Relaxed structures: PdSn4

Films of PdSn4 with (001) faces were cut to different thicknesses. Each has the bulk's composition, and bare surfaces. The in-plane lattice was held at the bulk's, and all atoms relaxed.

The (001) surface of PdSn4 (Ccce), 9.6 Å film, relaxed in PBEsol (VASP):
15
Lattice="6.5595 0.0002 0 -3.1499 5.6036 0 0 0 21.5877" pbc="T T F"
Sn 5 0.48 6.516
Sn -1.59 5.123 6.516
Pd -1.575 2.802 7.81
Sn 0.771 1.59 8.57
Sn 2.638 4.014 8.57
Sn 4.295 1.067 9.731
Sn -0.885 4.537 9.731
Pd 0 0 10.794
Sn 0.266 2.489 11.857
Sn 3.144 3.114 11.857
Sn 4.8 0.168 13.018
Sn -1.391 5.436 13.018
Pd -1.575 2.802 13.778
Sn 0.401 1.582 15.071
Sn 3.009 4.021 15.071
